In3B3As4Sb2 (P3m1)

In3B3As4Sb2 was derived from Al3B3As4Sb2 (P3m1; itself made from AlAs by substitution) by replacing Al by In.

r2SCAN: meta-GGA DFT (our DFT code), gave the structure
PBEsol: plane-wave DFT (our DFT code), relaxed for itself
PET-OMat-S: machine-learned potential, relaxed for itself

Computing times, on virtual CPUs of a shared AMD EPYC server
Method | k-points | One run
r2SCAN (our DFT code) | 10×10×2 | 1.7 min on 1 CPU
r2SCAN (GPAW) | 10×10×2 | not given
PBEsol (our DFT code) | 10×10×2 | 75 s on 1 CPU
SCAN (VASP) | 10×10×2 | not given
HSE06 (VASP) | 10×10×2 | not given
PET-OMat-S | n/a | under 1 s on 1 CPU
One run is the wall time to compute the 12-atom cell from scratch, at fixed geometry with those k-points, plus any analysis of its bands, orbitals and charges, which differs between methods. HSE06 (VASP) takes its exact exchange from every second k-point along each axis.

A machine-learned potential finds that this structure, once disturbed, distorts and gains at least 133 meV per atom. The hardness isn't simulated, but is estimated as 0.151 times the shear modulus, by Teter's empirical rule. In tests on known covalent crystals, that was typically within 20% of the measured hardness, and at times 50% off. It leaves out the hardening of real samples by alloying, dopants and other defects.

Property | r2SCAN | PBEsol | PET-OMat-S
Formation energy (eV/atom) | 0.249 | 0.346 | 0.323
Volume per atom (Å³) | 22.54 | 21.95 | 22.70
Bulk modulus (GPa) | n/a | 65 | 60
Vickers hardness estimate (GPa) | n/a | 3.5 | 3.4

It has no band gap in r2SCAN. TM in the program VASP has no result, as its relaxation didn't settle in 14 steps.

At 0 K, PET-OMat-S finds no imaginary vibration in a supercell of 48 atoms. In r2SCAN it is unstable against its elements.

The crystal is trigonal (P3m1). Its primitive cell in extended XYZ format, in Å:
12
Lattice="1.9706 -3.4131 0 1.9706 3.4131 0 0 0 20.1062" pbc="T T T"
B 0 0 0.13
B 1.971 1.138 3.12
B 0 0 10.054
In 1.971 -1.138 6.319
In 1.971 1.138 13.3
In 1.971 -1.138 17.028
As 1.971 -1.138 3.709
As 1.971 1.138 10.659
As 1.971 -1.138 14.439
As 0 0 18.164
Sb 1.971 1.138 0.844
Sb 0 0 7.79